Relaxed structures: TiHf3C3N

Biaxial strain was applied to TiHf3C3N in the (0001) plane. Positive strain is tensile. The atoms and the rest of the lattice relaxed, so that the only stress is the imposed one.

TiHf3C3N (R3m), -1% biaxial strain in the (0001) plane, relaxed in PBE (VASP):
{"group": "R3m", "cell": {"a": 3.195, "c": 31.54}, "sites": [["C", "3a", 0, 0, 0.2505], ["C", "3a", 0, 0, 0.4968], ["C", "3a", 0, 0, 0.7516], ["Hf", "3a", 0, 0, 0.3786], ["Hf", "3a", 0, 0, 0.6239], ["Hf", "3a", 0, 0, 0.8723], ["N", "3a", 0, 0, 0.001], ["Ti", "3a", 0, 0, 0.1254]]}

TiHf3C3N (R3m), +1% biaxial strain in the (0001) plane, relaxed in PBE (VASP):
{"group": "R3m", "cell": {"a": 3.26, "c": 31.231}, "sites": [["C", "3a", 0, 0, 0.2487], ["C", "3a", 0, 0, 0.503], ["C", "3a", 0, 0, 0.7493], ["Hf", "3a", 0, 0, 0.1278], ["Hf", "3a", 0, 0, 0.3762], ["Hf", "3a", 0, 0, 0.6213], ["N", "3a", 0, 0, 0.9991], ["Ti", "3a", 0, 0, 0.8746]]}

TiHf3C3N (R3m), +2% biaxial strain in the (0001) plane, relaxed in PBE (VASP):
{"group": "R3m", "cell": {"a": 3.292, "c": 31.081}, "sites": [["C", "3a", 0, 0, 0.2488], ["C", "3a", 0, 0, 0.5029], ["C", "3a", 0, 0, 0.7492], ["Hf", "3a", 0, 0, 0.1278], ["Hf", "3a", 0, 0, 0.3762], ["Hf", "3a", 0, 0, 0.6213], ["N", "3a", 0, 0, 0.9991], ["Ti", "3a", 0, 0, 0.8746]]}

TiHf3C3N (R3m), +2% biaxial strain in the (0001) plane, other dimensions held, relaxed in PBE (VASP):
{"group": "R3m", "cell": {"a": 3.292, "c": 31.382}, "sites": [["C", "3a", 0, 0, 0.2489], ["C", "3a", 0, 0, 0.5029], ["C", "3a", 0, 0, 0.7492], ["Hf", "3a", 0, 0, 0.1278], ["Hf", "3a", 0, 0, 0.3763], ["Hf", "3a", 0, 0, 0.6213], ["N", "3a", 0, 0, 0.9991], ["Ti", "3a", 0, 0, 0.8745]]}
